Relaxed structures: TaNbO4

In TaNbO4, every Nb atom was replaced by V, W or Ir. Each began in the structure of TaNbO4, and the atoms and the lattice relaxed within its symmetry.

TaIrO4 (Cmmm), relaxed in PBEsol:
{"group": "Cmmm", "cell": {"a": 6.51, "b": 6.588, "c": 3.124}, "sites": [["Ir", "2a", 0, 0, 0], ["O", "4h", 0.1955, 0, 0.5], ["O", "4i", 0, 0.3062, 0], ["Ta", "2c", 0, 0.5, 0.5]]}
